Relaxed structures: NaBiTi2O6

In NaBiTi2O6, every Bi atom was replaced by As or Sb. Each began in the structure of NaBiTi2O6, and the atoms and the lattice relaxed within its symmetry.

NaBiTi2O6 (C2/m), relaxed in r2SCAN+D3(BJ)-ATM:
{"group": "C2/m", "cell": {"a": 10.753, "b": 5.408, "c": 5.587, "beta": 111.78}, "sites": [["Bi", "2d", 0, 0.5, 0.5], ["Na", "2a", 0, 0, 0], ["O", "4i", 0.1709, 0.5, 0.345], ["O", "8j", 0.1294, 0.2496, 0.8492], ["Ti", "4i", 0.2301, 0.5, 0.0975]]}

NaAsTi2O6 (C2/m), unstable to distortion according to a learned potential, relaxed in PBEsol:
{"group": "C2/m", "cell": {"a": 10.499, "b": 5.321, "c": 5.223, "beta": 114.28}, "sites": [["As", "2d", 0, 0.5, 0.5], ["Na", "2a", 0, 0, 0], ["O", "4i", 0.1563, 0.5, 0.3524], ["O", "8j", 0.1245, 0.2536, 0.8251], ["Ti", "4i", 0.2277, 0.5, 0.1067]]}

NaAsTi2O6 (C2/m), unstable to distortion according to a learned potential, relaxed in r2SCAN:
{"group": "C2/m", "cell": {"a": 10.5, "b": 5.344, "c": 5.217, "beta": 114.24}, "sites": [["As", "2d", 0, 0.5, 0.5], ["Na", "2a", 0, 0, 0], ["O", "4i", 0.1587, 0.5, 0.3571], ["O", "8j", 0.1241, 0.2537, 0.8271], ["Ti", "4i", 0.2284, 0.5, 0.1083]]}

NaAsTi2O6 (C2/m), unstable to distortion according to a learned potential, relaxed in r2SCAN+D3(BJ)-ATM:
{"group": "C2/m", "cell": {"a": 10.465, "b": 5.335, "c": 5.189, "beta": 114.37}, "sites": [["As", "2d", 0, 0.5, 0.5], ["Na", "2a", 0, 0, 0], ["O", "4i", 0.1613, 0.5, 0.3632], ["O", "8j", 0.1231, 0.2535, 0.8283], ["Ti", "4i", 0.2291, 0.5, 0.1101]]}

NaSbTi2O6 (C2/m), unstable to distortion according to a learned potential, relaxed in PBEsol:
{"group": "C2/m", "cell": {"a": 10.74, "b": 5.361, "c": 5.48, "beta": 112.3}, "sites": [["Na", "2a", 0, 0, 0], ["O", "4i", 0.1608, 0.5, 0.3395], ["O", "8j", 0.1293, 0.2511, 0.8392], ["Sb", "2d", 0, 0.5, 0.5], ["Ti", "4i", 0.2276, 0.5, 0.0972]]}

NaSbTi2O6 (C2/m), unstable to distortion according to a learned potential, relaxed in r2SCAN:
{"group": "C2/m", "cell": {"a": 10.74, "b": 5.381, "c": 5.472, "beta": 112.14}, "sites": [["Na", "2a", 0, 0, 0], ["O", "4i", 0.1628, 0.5, 0.3437], ["O", "8j", 0.129, 0.2514, 0.841], ["Sb", "2d", 0, 0.5, 0.5], ["Ti", "4i", 0.2283, 0.5, 0.0987]]}

NaSbTi2O6 (C2/m), unstable to distortion according to a learned potential, relaxed in r2SCAN+D3(BJ)-ATM:
{"group": "C2/m", "cell": {"a": 10.703, "b": 5.373, "c": 5.437, "beta": 112.2}, "sites": [["Na", "2a", 0, 0, 0], ["O", "4i", 0.1657, 0.5, 0.3503], ["O", "8j", 0.1281, 0.2513, 0.8424], ["Sb", "2d", 0, 0.5, 0.5], ["Ti", "4i", 0.2291, 0.5, 0.1004]]}
